Relaxed structures: BaCaF4

Biaxial strain was applied to BaCaF4 in the (0001) plane. Positive strain is tensile. Indices refer to the conventional cell of the ordered crystal (R-3m). The atoms and the rest of the lattice relaxed, so that the only stress is the imposed one.

BaCaF4 (R-3m), -1% biaxial strain in the (0001) plane, relaxed in PBE (VASP):
{"group": "R-3m", "cell": {"a": 4.169, "c": 41.041}, "sites": [["Ba", "6c", 0, 0, 0.3804], ["Ca", "6c", 0, 0, 0.1302], ["F", "6c", 0, 0, 0.0729], ["F", "6c", 0, 0, 0.1861], ["F", "6c", 0, 0, 0.3117], ["F", "6c", 0, 0, 0.4465]]}

BaCaF4 (R-3m), +1% biaxial strain in the (0001) plane, relaxed in PBE (VASP):
{"group": "R-3m", "cell": {"a": 4.253, "c": 40.312}, "sites": [["Ba", "6c", 0, 0, 0.3803], ["Ca", "6c", 0, 0, 0.1302], ["F", "6c", 0, 0, 0.0723], ["F", "6c", 0, 0, 0.1866], ["F", "6c", 0, 0, 0.3111], ["F", "6c", 0, 0, 0.4469]]}

BaCaF4 (R-3m), +2% biaxial strain in the (0001) plane, relaxed in PBE (VASP):
{"group": "R-3m", "cell": {"a": 4.295, "c": 39.973}, "sites": [["Ba", "6c", 0, 0, 0.3803], ["Ca", "6c", 0, 0, 0.1302], ["F", "6c", 0, 0, 0.072], ["F", "6c", 0, 0, 0.1868], ["F", "6c", 0, 0, 0.3107], ["F", "6c", 0, 0, 0.4472]]}

BaCaF4 (R-3m), +2% biaxial strain in the (0001) plane, other dimensions held, relaxed in PBE (VASP):
{"group": "R-3m", "cell": {"a": 4.295, "c": 40.669}, "sites": [["Ba", "6c", 0, 0, 0.3804], ["Ca", "6c", 0, 0, 0.1302], ["F", "6c", 0, 0, 0.0724], ["F", "6c", 0, 0, 0.1862], ["F", "6c", 0, 0, 0.3107], ["F", "6c", 0, 0, 0.4468]]}
